Relaxed structures: LiAlW2O8

Biaxial strain was applied to LiAlW2O8 in the (100) plane. Positive strain is tensile. Indices refer to the conventional cell of the ordered crystal (P2). The atoms and the rest of the lattice relaxed, so that the only stress is the imposed one.

LiAlW2O8 (P2), -0.75% biaxial strain in the (100) plane, relaxed in PBE (VASP):
{"group": "P2", "cell": {"a": 4.613, "b": 5.612, "c": 4.862, "beta": 90.16}, "sites": [["Al", "1d", 0.5, 0.6554, 0.5], ["Li", "1c", 0.5, 0.3219, 0], ["O", "2e", 0.2046, 0.1061, 0.1795], ["O", "2e", 0.2396, 0.8775, 0.6748], ["O", "2e", 0.264, 0.632, 0.1758], ["O", "2e", 0.2646, 0.3924, 0.6425], ["W", "1a", 0, 0.8189, 0], ["W", "1b", 0, 0.1878, 0.5]]}

LiAlW2O8 (P2), -1.5% biaxial strain in the (100) plane, relaxed in PBE (VASP):
{"group": "P2", "cell": {"a": 4.638, "b": 5.57, "c": 4.825, "beta": 90.05}, "sites": [["Al", "1d", 0.5, 0.6557, 0.5], ["Li", "1c", 0.5, 0.3207, 0], ["O", "2e", 0.2048, 0.1062, 0.1783], ["O", "2e", 0.2391, 0.8785, 0.674], ["O", "2e", 0.2645, 0.3935, 0.6442], ["O", "2e", 0.2646, 0.6304, 0.1758], ["W", "1a", 0, 0.8171, 0], ["W", "1b", 0, 0.1893, 0.5]]}

LiAlW2O8 (P2), -2.25% biaxial strain in the (100) plane, relaxed in PBE (VASP):
{"group": "P2", "cell": {"a": 4.665, "b": 5.527, "c": 4.788, "beta": 90.07}, "sites": [["Al", "1d", 0.5, 0.3438, 0.5], ["Li", "1c", 0.5, 0.6806, 0], ["O", "2e", 0.2048, 0.8937, 0.8228], ["O", "2e", 0.2386, 0.1205, 0.3267], ["O", "2e", 0.2644, 0.6054, 0.354], ["O", "2e", 0.2652, 0.3711, 0.8243], ["W", "1a", 0, 0.1849, 0], ["W", "1b", 0, 0.8091, 0.5]]}

LiAlW2O8 (P2), -2.25% biaxial strain in the (100) plane, other dimensions held, relaxed in PBE (VASP):
{"group": "P2", "cell": {"a": 4.588, "b": 5.527, "c": 4.788, "beta": 90.25}, "sites": [["Al", "1d", 0.5, 0.6549, 0.5], ["Li", "1c", 0.5, 0.3231, 0], ["O", "2e", 0.209, 0.1065, 0.1779], ["O", "2e", 0.2403, 0.8796, 0.6733], ["O", "2e", 0.2652, 0.3945, 0.6483], ["O", "2e", 0.2654, 0.6273, 0.1761], ["W", "1a", 0, 0.8169, 0], ["W", "1b", 0, 0.1892, 0.5]]}
